Relaxed structures: GaAl3As4

In GaAl3As4, every As atom was replaced by N or Sb. Each began in the structure of GaAl3As4, and the atoms and the lattice relaxed within its symmetry.

GaAl3As4 (Amm2), relaxed in r2SCAN (our DFT code):
{"group": "Amm2", "cell": {"a": 4.016, "b": 8.028, "c": 11.342}, "sites": [["Al", "2b", 0.5, 0, 0.5002], ["Al", "4d", 0, 0.2493, 0.75], ["As", "2a", 0, 0, 0.1254], ["As", "2a", 0, 0, 0.6249], ["As", "4e", 0.5, 0.2496, 0.3748], ["Ga", "2b", 0.5, 0, 0.9999]]}

GaAl3As4 (Amm2), relaxed in PBEsol+D3(BJ) (VASP):
{"group": "Amm2", "cell": {"a": 3.982, "b": 7.958, "c": 11.239}, "sites": [["Al", "2b", 0.5, 0, 0.5001], ["Al", "4d", 0, 0.2494, 0.75], ["As", "2a", 0, 0, 0.1252], ["As", "2a", 0, 0, 0.6248], ["As", "4e", 0.5, 0.25, 0.3749], ["Ga", "2b", 0.5, 0, 0]]}

GaAl3As4 (Amm2), relaxed in vdW-DF3-opt1 (Quantum ESPRESSO):
{"group": "Amm2", "cell": {"a": 4.026, "b": 8.045, "c": 11.362}, "sites": [["Al", "2b", 0.5, 0, 0.5002], ["Al", "4d", 0, 0.2493, 0.75], ["As", "2a", 0, 0, 0.1256], ["As", "2a", 0, 0, 0.6248], ["As", "4e", 0.5, 0.2495, 0.3747], ["Ga", "2b", 0.5, 0, 0.9999]]}

GaAl3N4 (Amm2), relaxed in r2SCAN (our DFT code):
{"group": "Amm2", "cell": {"a": 3.114, "b": 6.227, "c": 8.798}, "sites": [["Al", "2b", 0.5, 0, 0.5001], ["Al", "4d", 0, 0.2495, 0.75], ["Ga", "2b", 0.5, 0, 0.9998], ["N", "2a", 0, 0, 0.1304], ["N", "2a", 0, 0, 0.6251], ["N", "4e", 0.5, 0.2447, 0.3722]]}

GaAl3N4 (Amm2), relaxed in PBEsol (our DFT code):
{"group": "Amm2", "cell": {"a": 3.118, "b": 6.235, "c": 8.808}, "sites": [["Al", "2b", 0.5, 0, 0.5002], ["Al", "4d", 0, 0.2494, 0.75], ["Ga", "2b", 0.5, 0, 0.9998], ["N", "2a", 0, 0, 0.1301], ["N", "2a", 0, 0, 0.6251], ["N", "4e", 0.5, 0.2449, 0.3723]]}

GaAl3N4 (Amm2), relaxed in PBEsol+D3(BJ) (VASP):
{"group": "Amm2", "cell": {"a": 3.1, "b": 6.199, "c": 8.756}, "sites": [["Al", "2b", 0.5, 0, 0.5002], ["Al", "4d", 0, 0.2494, 0.75], ["Ga", "2b", 0.5, 0, 0.9998], ["N", "2a", 0, 0, 0.1301], ["N", "2a", 0, 0, 0.6251], ["N", "4e", 0.5, 0.245, 0.3723]]}

GaAl3N4 (Amm2), relaxed in vdW-DF3-opt1 (Quantum ESPRESSO):
{"group": "Amm2", "cell": {"a": 3.125, "b": 6.249, "c": 8.827}, "sites": [["Al", "2b", 0.5, 0, 0.5002], ["Al", "4d", 0, 0.2494, 0.75], ["Ga", "2b", 0.5, 0, 0.9998], ["N", "2a", 0, 0, 0.1305], ["N", "2a", 0, 0, 0.6251], ["N", "4e", 0.5, 0.2446, 0.3722]]}

GaAl3Sb4 (Amm2), relaxed in r2SCAN (our DFT code):
{"group": "Amm2", "cell": {"a": 4.364, "b": 8.723, "c": 12.322}, "sites": [["Al", "2b", 0.5, 0, 0.5001], ["Al", "4d", 0, 0.2495, 0.75], ["Ga", "2b", 0.5, 0, 0], ["Sb", "2a", 0, 0, 0.1246], ["Sb", "2a", 0, 0, 0.6249], ["Sb", "4e", 0.5, 0.2495, 0.8752]]}

GaAl3Sb4 (Amm2), relaxed in PBEsol+D3(BJ) (VASP):
{"group": "Amm2", "cell": {"a": 4.313, "b": 8.619, "c": 12.167}, "sites": [["Al", "2b", 0.5, 0, 0.5], ["Al", "4d", 0, 0.2497, 0.75], ["Ga", "2b", 0.5, 0, 0.0001], ["Sb", "2a", 0, 0, 0.1242], ["Sb", "2a", 0, 0, 0.6248], ["Sb", "4e", 0.5, 0.249, 0.8754]]}

GaAl3Sb4 (Amm2), relaxed in vdW-DF3-opt1 (Quantum ESPRESSO):
{"group": "Amm2", "cell": {"a": 4.355, "b": 8.704, "c": 12.289}, "sites": [["Al", "2b", 0.5, 0, 0.5001], ["Al", "4d", 0, 0.2495, 0.75], ["Ga", "2b", 0.5, 0, 0], ["Sb", "2a", 0, 0, 0.1247], ["Sb", "2a", 0, 0, 0.6249], ["Sb", "4e", 0.5, 0.2496, 0.8751]]}
